Crystal record: NiGaP (F-43m)

NiGaP was built from NiAlP (F-43m) by replacing Al by Ga.

r2SCAN: meta-GGA DFT (our DFT code), gave the structure
PBEsol: plane-wave DFT (our DFT code), relaxed for itself

Computing times, on virtual CPUs of a shared AMD EPYC server
Method | k-points | One run
r2SCAN (our DFT code) | 12×12×12 | 22 s on 1 CPU
PBEsol (our DFT code) | 12×12×12 | 16 s on 1 CPU
r2SCAN-L (VASP) | 12×12×12 | not given
r2SCAN+rVV10 (our DFT code) | 12×12×12 | 13 s on 1 CPU
HSE06 (our DFT code) | 10×10×10 | 24 s on 4 CPUs
RPA@r2SCAN (VASP) | n/a | not given
PBEsol+DMFT (w2dynamics) | 18×18×18 | not given
One run is the wall time to compute the 3-atom cell from scratch, at fixed geometry with those k-points, plus any analysis of its bands, orbitals and charges, which differs between methods. The RPA's time for a cell covers about twenty starts of its program, on the primitive cell and several k-meshes, which count as one run. DMFT's k-points and times are for primitive cells, which can have fewer atoms, and one run covers its bands and all the iterations of its loop.

The properties listed below are for a state with no moment on Ni. The formation energy's elemental references include orthorhombic P. The plasma energy is the unscreened one, from the bands' slopes on the Fermi surface, which was sampled on a fine grid of its own, and not on the k-mesh. It is not the plasmon's energy, which is shifted by transitions between bands. Among metals that have been measured, Drude fits to optical data mostly come within 10% of such values for simple and noble metals. They are up to about 40% lower for transition metals and their compounds, and lower still for strongly correlated ones. The resistivity is only the part that phonons cause in a perfect, ordered crystal, by the Boltzmann equation with harmonic phonons and no thermal expansion. ABINIT's is scaled to our DFT code's PBEsol plasma energy. In tests, half of 74 compounds measured 1.1 to 2 times r2SCAN's value, or 1.2 to 2.1 times PBEsol's, in part from their defects. A quarter measured more, carbides often several times as much, and a few about a third less than was computed.

The crystal is cubic (F-43m). Its primitive cell in fractional coordinates:
a, b, c = 3.894, 3.894, 3.894 Å; α, β, γ = 60°, 60°, 60°
Ga 0.75 0.75 0.75
P 0.25 0.25 0.25
Ni 0 0 0

Property | Method and value
Formation energy (eV/atom) | r2SCAN gives −0.316, PBEsol gives −0.363
Volume per atom (Å³) | r2SCAN gives 13.92, PBEsol gives 13.82
Resistivity from phonons at 300 K (mean over directions), in μΩ cm | r2SCAN gives 23.9, PBEsol gives 21.5
Drude plasma energy (mean over directions), in eV | r2SCAN gives 4.59, PBEsol gives 4.78

It has no band gap in r2SCAN, and the states at the Fermi level are mainly Ni d and P p. It has none in HSE06 either. Dynamical mean-field theory (PBEsol+DMFT in w2dynamics; U = 8.5 eV and J = 0.93 eV on Ni d; a static U of 2 eV on P p) describes the paramagnet at 600 K. Such results depend on U and J, and some true Mott insulators stay metals. The paramagnet is a Fermi liquid. It has a mass enhancement of 1.1 and no large unscreened d moment.

At 0 K, r2SCAN finds no imaginary vibration in a supercell of 192 atoms. The RPA's numerical error is about 5 meV per atom in a crystal with a clear gap and 15 in one without, or at times three times that, so it doesn't resolve smaller differences. Its formation energies count from magnetic elements whose own energies can be 0.1 to 0.2 eV per atom off. In RPA@r2SCAN (VASP), at the r2SCAN geometry, this crystal's formation energy from the elements is −0.273 eV/atom.